Relaxed structures: VO2

In VO2, one V atom in 8 was replaced by Ti, Fe or Mo. All runs used one cell of 24 atoms, in which the atoms and the lattice relaxed.

Fe substituting for V in VO2 (P42/mnm), 1 in 8, spin-polarized, relaxed in r2SCAN:
{"group": "Immm", "cell": {"a": 6.382, "b": 6.429, "c": 11.432}, "sites": [["Fe", "2a", 0, 0, 0], ["O", "4g", 0, 0.3102, 0], ["O", "4h", 0, 0.2991, 0.5], ["O", "8l", 0, 0.2999, 0.2446], ["O", "8m", 0.1993, 0, 0.3724], ["O", "8m", 0.2054, 0, 0.1304], ["V", "2c", 0, 0, 0.5], ["V", "4i", 0, 0, 0.2537], ["V", "4j", 0, 0.5, 0.1275], ["V", "4j", 0, 0.5, 0.3767]]}

Fe substituting for V in VO2 (P42/mnm), 1 in 8, spin-polarized, relaxed in PBEsol (doubtful):
{"group": "Immm", "cell": {"a": 6.393, "b": 6.414, "c": 11.054}, "sites": [["Fe", "2a", 0, 0, 0], ["O", "4e", 0.207, 0.5, 0.5], ["O", "4f", 0.2005, 0.5, 0], ["O", "8l", 0, 0.2002, 0.3756], ["O", "8l", 0, 0.2028, 0.1251], ["O", "8m", 0.2013, 0.5, 0.2492], ["V", "2c", 0, 0, 0.5], ["V", "4i", 0, 0, 0.2391], ["V", "4j", 0, 0.5, 0.1259], ["V", "4j", 0, 0.5, 0.3813]]}
